Relaxed structures: InGaS2

Sheets with different numbers of (0001) layers were taken from layered InGaS2, stacked as in the bulk. Each sheet stands free in vacuum, and its atoms and in-plane lattice relaxed.

InGaS2 (P63mc), relaxed in r2SCAN+D4 (VASP):
{"group": "P6_3mc", "cell": {"a": 3.717, "c": 16.025}, "sites": [["Ga", "2b", "1/3", "2/3", 0.8357], ["In", "2b", "1/3", "2/3", 0.6723], ["S", "2b", "1/3", "2/3", 0.0936], ["S", "2b", "1/3", "2/3", 0.3984]]}

A sheet of InGaS2 (P63mc), 1 layer, relaxed in r2SCAN+D3(BJ) (VASP):
4
Lattice="3.7109 0 0 -1.8555 3.2138 0 0 0 17.9401" pbc="T T F"
S 1.855 1.071 6.517
Ga 0 2.143 7.538
In 0 2.143 10.157
S 1.855 1.071 11.418

A sheet of InGaS2 (P63mc), 1 layer, relaxed in rev-vdW-DF2 (VASP):
4
Lattice="3.7309 0 0 -1.8655 3.2311 0 0 0 17.9401" pbc="T T F"
S 1.865 1.077 6.49
Ga 0 2.154 7.531
In 0 2.154 10.164
S 1.865 1.077 11.444

A sheet of InGaS2 (P63mc), 1 layer, relaxed in r2SCAN+D4 (VASP):
4
Lattice="3.7132 0 0 -1.8566 3.2158 0 0 0 17.9401" pbc="T T F"
S 1.857 1.072 6.519
Ga 0 2.144 7.539
In 0 2.144 10.157
S 1.857 1.072 11.415

A sheet of InGaS2 (P63mc), 2 layers, relaxed in r2SCAN+D3(BJ) (VASP):
8
Lattice="3.7126 0 0 -1.8563 3.2152 0 0 0 25.9337" pbc="T T F"
S 1.856 1.072 6.518
Ga 0 2.143 7.537
In 0 2.143 10.154
S 1.856 1.072 11.409
S 0 2.143 14.52
Ga 1.856 1.072 15.534
In 1.856 1.072 18.151
S 0 2.143 19.411

A sheet of InGaS2 (P63mc), 2 layers, relaxed in rev-vdW-DF2 (VASP):
8
Lattice="3.734 0 0 -1.867 3.2337 0 0 0 25.9337" pbc="T T F"
S 1.867 1.078 6.472
Ga 0 2.156 7.512
In 0 2.156 10.146
S 1.867 1.078 11.425
S 0 2.156 14.503
Ga 1.867 1.078 15.543
In 1.867 1.078 18.177
S 0 2.156 19.455

A sheet of InGaS2 (P63mc), 2 layers, relaxed in r2SCAN+D4 (VASP):
8
Lattice="3.717 0 0 -1.8585 3.219 0 0 0 25.9337" pbc="T T F"
S 1.858 1.073 6.509
Ga 0 2.146 7.527
In 0 2.146 10.144
S 1.858 1.073 11.397
S 0 2.146 14.531
Ga 1.858 1.073 15.543
In 1.858 1.073 18.163
S 0 2.146 19.421

A sheet of InGaS2 (P63mc), 3 layers, relaxed in r2SCAN+D3(BJ) (VASP):
12
Lattice="3.7125 0 0 -1.8563 3.2152 0 0 0 33.9273" pbc="T T F"
S 1.856 1.072 6.508
Ga 0 2.143 7.527
In 0 2.143 10.143
S 1.856 1.072 11.398
S 0 2.143 14.505
Ga 1.856 1.072 15.519
In 1.856 1.072 18.137
S 0 2.143 19.394
S 1.856 1.072 22.535
Ga 0 2.143 23.551
In 0 2.143 26.169
S 1.856 1.072 27.428

A sheet of InGaS2 (P63mc), 3 layers, relaxed in rev-vdW-DF2 (VASP):
12
Lattice="3.7355 0 0 -1.8678 3.235 0 0 0 33.9273" pbc="T T F"
S 1.868 1.078 6.47
Ga 0 2.157 7.508
In 0 2.157 10.142
S 1.868 1.078 11.42
S 0 2.157 14.486
Ga 1.868 1.078 15.524
In 1.868 1.078 18.159
S 0 2.157 19.436
S 1.868 1.078 22.501
Ga 0 2.157 23.54
In 0 2.157 26.175
S 1.868 1.078 27.452

A sheet of InGaS2 (P63mc), 3 layers, relaxed in r2SCAN+D4 (VASP):
12
Lattice="3.7177 0 0 -1.8589 3.2197 0 0 0 33.9273" pbc="T T F"
S 1.859 1.073 6.514
Ga 0 2.146 7.531
In 0 2.146 10.147
S 1.859 1.073 11.399
S 0 2.146 14.505
Ga 1.859 1.073 15.516
In 1.859 1.073 18.134
S 0 2.146 19.388
S 1.859 1.073 22.536
Ga 0 2.146 23.549
In 0 2.146 26.168
S 1.859 1.073 27.425
